Relaxed structures: Mo3AgS3

In Mo3AgS3, every Mo atom was replaced by Ti, Ru or W. Each began in the structure of Mo3AgS3, and the atoms and the lattice relaxed within its symmetry.

Ru3AgS3 (P63/m), held on the lattice of Mo3AgS3, relaxed in LDA (VASP):
{"group": "P6_3/m", "cell": {"a": 7.817, "c": 4.39}, "sites": [["Ag", "2c", "1/3", "2/3", 0.25], ["Ru", "6h", 0.1036, 0.2237, 0.25], ["S", "6h", 0.1827, 0.3971, 0.75]]}
